Crystal record: CsKAgSbCl6 (F-43m)

CsKAgSbCl6 was built from Cs2AgSbCl6 (Fm-3m) by replacing 50% of the Cs by K in an ordered pattern.

PBE: plane-wave DFT (VASP), gave the structure
HSE06: hybrid DFT (VASP), at the PBE geometry
PET-OMat-S: machine-learned potential, relaxed for itself

Computing times, on virtual CPUs of a shared server
Method | k-points | One run
PBE (VASP) | 4×4×4 | 96 s on 1 CPU
r2SCAN (VASP) | 4×4×4 | 4.7 min on 2 CPUs
HSE06 (VASP) | 2×2×2 | 4.7 min on 2 CPUs
PET-OMat-S | n/a | under 1 s on 1 CPU
One run is the wall time to compute the 10-atom cell from scratch, at fixed geometry with those k-points, plus any analysis of its bands, orbitals and charges, which differs between methods.

A machine-learned potential finds that this structure, once disturbed, distorts and gains at least 13 meV per atom.

Property | Method and value
Band gap (eV) | PBE gives 1.34, HSE06 gives 2.26
Formation energy (eV/atom) | PBE gives −1.285, PET-OMat-S gives −1.427
Volume per atom (Å³) | PBE gives 31.18, PET-OMat-S gives 31.25
Harmonic-mean electron mass (m_e) | PBE gives 0.354
Harmonic-mean hole mass (m_e) | PBE gives 0.42
Mean electronic permittivity | PBE gives 4.28

In PBE the gap is indirect; the valence edge is mainly Cl p and Ag d; the conduction edge is mainly Sb p and Ag s.

At 0 K, PBE finds it unstable, with imaginary vibration at the zone centre (down to 45i cm⁻¹).

data_CsKAgSbCl6
_symmetry_space_group_name_H-M 'F-43m'
_symmetry_Int_Tables_number 216
_cell_length_a 10.764
_cell_length_b 10.764
_cell_length_c 10.764
_cell_angle_alpha 90
_cell_angle_beta 90
_cell_angle_gamma 90
loop_
_atom_site_label
_atom_site_fract_x
_atom_site_fract_y
_atom_site_fract_z
Cl1 0 0 0.2475
Ag1 0 0 0.5
Sb1 0 0 0
K1 0.25 0.25 0.25
Cs1 0.25 0.25 0.75

Ag has 6 Cl at 2.72 Å; Sb has 6 Cl at 2.66 Å.